K2Li3AgV2O8 (P-4)

K2Li3AgV2O8 was built from KAg2VO4 (I-42m) by replacing 75% of the Ag by Li in an ordered pattern.

How was it computed?
HSE06: hybrid DFT (VASP), gave the structure
r2SCAN: meta-GGA DFT (VASP), relaxed for itself
PBEsol+U: plane-wave DFT (VASP; U = 4 eV on V d), at the HSE06 geometry

Computing times, on virtual CPUs of a shared Intel Xeon server
Method | k-points | One run
HSE06 (VASP) | 3×3×2 | 8.1 min on 16 CPUs
r2SCAN (VASP) | 4×4×3 | 5.3 min on 1 CPU
PBEsol+U (VASP) | 4×4×3 | 2.4 min on 1 CPU
LAK (VASP) | 4×4×3 | 6.1 min on 1 CPU
TASK (VASP) | 4×4×3 | 23 min on 1 CPU
One run is the wall time to compute the 16-atom cell from scratch, at fixed geometry with those k-points, plus any analysis of its bands, orbitals and charges, which differs between methods. Semilocal runs correct the energies, forces and stresses of HSE06 (VASP) for a coarse k-mesh, and a single run's time leaves them out.

The HSE06 k-mesh is coarse, which can put its gap about 0.05 eV off.

Where are the atoms?
{"space_group": "P-4 (No. 81)", "abc_angstrom": [5.388, 5.388, 7.367], "angles": [90, 90, 90], "sites": [["O", "4h", 0.2043, 0.3431, 0.6275], ["O", "4h", 0.309, 0.1711, 0.1002], ["K", "2g", 0, 0.5, 0.2436], ["V", "2g", 0.5, 0, 0.2364], ["Ag", "1b", 0, 0, 0.5], ["Li", "1c", 0.5, 0.5, 0], ["Li", "1d", 0.5, 0.5, 0.5], ["Li", "1a", 0, 0, 0]]}

What does the calculation predict?
Property | Method and value
Band gap (eV) | HSE06 gives 4.33, r2SCAN gives 2.89, PBEsol+U gives 2.85
Formation energy (eV/atom) | HSE06 gives −2.165, r2SCAN gives −2.289
Volume per atom (Å³) | HSE06 gives 13.37, r2SCAN gives 13.10
Harmonic-mean electron mass (m_e) | HSE06 gives 1.674, r2SCAN gives 2.247, PBEsol+U gives 1.438

In HSE06 the gap is indirect; the conduction edge is mainly V d.

What is known of its stability?
At 0 K, the machine-learned potential MACE-MPA-0+D3(BJ) finds no imaginary vibration in a supercell of 64 atoms.